NbCr2RuN2 (P4mm)

The starting structure is that of NbCrN (P4/nmm), with 1/2 of the Nb replaced by Ru in one ordered arrangement.

Structure relaxed by PBE in our DFT code. Also run on that structure: LDA (VASP). Relaxed separately: the machine-learned potential PET-OMat-S.

Computing times, on virtual CPUs of a shared Intel Xeon (Granite Rapids) server
Method | k-points | One run
PBE (our DFT code) | 12×12×5 | 2.2 min on 2 CPUs
LDA (VASP) | 12×12×5 | not given
r2SCAN (our DFT code) | 12×12×5 | 4.4 min on 1 CPU
PET-OMat-S | n/a | under 1 s on 1 CPU
One run is the wall time to compute the 6-atom cell from scratch, at fixed geometry with those k-points, plus any analysis of its bands, orbitals and charges, which differs between methods.

A machine-learned potential finds that this structure, once disturbed, distorts and gains at least 17 meV per atom. The density of states is a broadened average over interpolated bands, and can be 20% or more from the value at the Fermi level itself. Bulk NbCr2RuN2 was computed with parallel spins. At its relaxed geometry under PBE, one antiparallel start ends within 15 meV per magnetic atom, so the true order is left open.

Property | PBE | PET-OMat-S | LDA
Formation energy (eV/atom) | −0.210 | −0.197 | n/a
Spin moment per atom (μB) | 0.09 | n/a | 0.00
Volume per atom (Å³) | 10.95 | 10.99 | n/a
Density of states within 0.4 eV of E_F (states/eV per atom) | 0.73 | n/a | 0.79

It has no band gap in PBE, and the states at the Fermi level are mainly Ru d and Cr d. The hybrid HSE06 in our DFT code has no result, as its electronic state failed the program's own checks.

At 0 K, PET-OMat-S finds it unstable, with imaginary vibration at the zone centre (down to 122i cm⁻¹).

The crystal is tetragonal (P4mm). Its primitive cell in extended XYZ format, in Å:
6
Lattice="3.0159 0 0 0 3.0159 0 0 0 7.2235" pbc="T T T"
N 0 0 1.022
N 1.508 1.508 6.146
Cr 0 0 3.049
Cr 1.508 1.508 4.28
Nb 1.508 1.508 1.227
Ru 0 0 5.947